V2MoO8 (C2)

This crystal was modelled from V2MoO8 (Cmm2) by rearranging the V and Mo atoms into a pattern of space group C2.

Method
The geometry is from r2SCAN (VASP, 520 eV cutoff) under symmetry constraints. Single-point runs followed with the hybrid HSE06 (Quantum ESPRESSO). Values from PBEsol (Quantum ESPRESSO) follow a separate relaxation.

Computing times, on virtual CPUs of a shared Intel Xeon server
Method | k-points | One run
r2SCAN (VASP) | 4×4×2 | not given
r2SCAN (GPAW) | 4×4×2 | not given
PBEsol (Quantum ESPRESSO) | 4×4×2 | 4 min on 8 CPUs
r2SCAN+rVV10 (VASP) | 4×4×2 | not given
mTASK (VASP) | 4×4×2 | not given
HSE06 (Quantum ESPRESSO) | 2×2×1 | 6.6 min on 16 CPUs
One run is the wall time to compute the 22-atom cell from scratch, at fixed geometry with those k-points, plus any analysis of its bands, orbitals and charges, which differs between methods.

Properties
Property | r2SCAN | HSE06 | PBEsol
Band gap (eV) | 0.73 | 1.72 | 0.38
Formation energy (eV/atom) | −2.316 | n/a | −2.181
Volume per atom (Å³) | 12.87 | n/a | 12.74
Harmonic-mean electron mass (m_e) | 0.905 | n/a | 0.802

In r2SCAN the gap is direct in this ordered cell; the valence edge is mainly O p; the conduction edge is mainly V d. The machine-learned potential MACE-MPA-0 disagrees on the volume per atom, giving 14.19 Å³. The hybrid M05-2X in the program VASP has no result, as it failed a test of convergence.

Stability
At 0 K, the machine-learned potential MACE-MPA-0 finds no imaginary vibration at the zone centre. In r2SCAN another ordering, of space group P1, lies 15 meV/atom lower.

Structure
Monoclinic, C2 (No. 5), with a = 7.115 Å, b = 7.901 Å, c = 10.230 Å, β = 100.1°
O 2a (0, 0.303, 0), 2a (0, 0.804, 0), 4c (0.251, 0.052, 0.0029), 4c (0.054, 0.540, 0.1943), 4c (0.043, 0.046, 0.1912), 4c (0.096, 0.798, 0.3714), 4c (0.091, 0.302, 0.3739), 4c (0.356, 0.052, 0.4108), 4c (0.148, 0.048, 0.5811)
V 4c (0.089, 0.508, 0.3577), 2a (0, 0.007, 0), 2a (0, 0.505, 0)
Mo 4c (0.094, 0.014, 0.3625)